CuMnCl3I (P1)

This crystal was derived from CuFeCl3I (P1) by replacing Fe by Mn.

Method
Structure relaxed by PBEsol in our DFT code.

Computing times, on virtual CPUs of a shared AMD EPYC server
Method | k-points | One run
PBEsol (our DFT code) | 7×7×7 | 2.6 min on 2 CPUs
r2SCAN (VASP) | 7×7×7 | not given
r2SCANh (our DFT code) | 4×4×4 | 2.8 min on 4 CPUs
PBEsol+DMFT (w2dynamics) | 8×6×6 | not given
One run is the wall time to compute the 6-atom cell from scratch, at fixed geometry with those k-points, plus any analysis of its bands, orbitals and charges, which differs between methods. DMFT's k-points and times are for primitive cells, which can have fewer atoms, and one run covers its bands and all the iterations of its loop.

The cell's proportions changed by 41% as it relaxed. Spin-orbit coupling is left out of the properties listed below, though the crystal holds I. The formation energy's elemental references include the I2 molecule and antiferromagnetic fcc Mn. Bulk CuMnCl3I was computed with parallel spins. At its relaxed geometry under PBEsol, the lower of two antiparallel starts ends within 15 meV per magnetic atom, so the true order is left open.

Structure
{"space_group": "P1 (No. 1)", "abc_angstrom": [6.014, 6.042, 6.301], "angles": [94.16, 114.56, 116.78], "sites": [["Cl", "1a", 0.0512, 0.3836, 0.9634], ["Cl", "1a", 0.4111, 0.0323, 0.0556], ["Cl", "1a", 0.9434, 0.9066, 0.3195], ["Mn", "1a", 0.4848, 0.7364, 0.2149], ["Cu", "1a", 0.9938, 0.9912, 0.9917], ["I", "1a", 0.5306, 0.6335, 0.6153]]}

Mn has 3 Cl at 2.22 to 2.24 and 1 I at 2.57 Å; Cu has 3 Cl at 2.26 to 2.27 and 1 I at 2.53 Å.

Properties
Property | PBEsol
Band gap (eV) | 0.20
Formation energy (eV/atom) | −0.692
Spin moment per atom (μB) | 0.67
Volume per atom (Å³) | 29.36

The PBEsol gap is so narrow that the bands may be crossed or inverted. LMBJ in the program VASP has no result, as it failed a test of convergence. The hybrid HSE06 in our DFT code has no result, as its electronic state failed the program's own checks. Dynamical mean-field theory (PBEsol+DMFT in w2dynamics; U = 9.4 eV and J = 0.98 eV on Cu d; U = 6.8 eV and J = 0.76 eV on Mn d; a static U of 4 eV on Cl p and 3 eV on I p) describes the paramagnet at 600 K. Such results depend on U and J, and a gap is typically 0.6 eV off. The paramagnet is an insulator, whose states are 40% Mn and Cu d just below the gap and 53% just above. It has a gap of about 1.1 eV and unscreened d moments of up to 4.1 μB.